Relaxed structures: MgTiO3

In MgTiO3, a fraction x of the Ti atoms was replaced by Ge. Every composition used one cell of 10 atoms with 2 of these sites, and the atoms and the lattice relaxed.

MgTiO3 (R-3), relaxed in LDA (CP2K):
{"group": "R-3", "cell": {"a": 5.024, "c": 13.721}, "sites": [["Mg", "6c", 0, 0, 0.3569], ["O", "18f", 0.019, 0.6441, 0.4202], ["Ti", "6c", 0, 0, 0.1446]]}

Mg2TiGeO6 (R3), relaxed in LDA (CP2K):
{"group": "R3", "cell": {"a": 4.983, "c": 13.643}, "sites": [["Ge", "3a", 0, 0, 0.8514], ["Mg", "3a", 0, 0, 0.3564], ["Mg", "3a", 0, 0, 0.6393], ["O", "9b", 0.0164, 0.3051, 0.756], ["O", "9b", 0.0445, 0.6986, 0.9129], ["Ti", "3a", 0, 0, 0.1461]]}
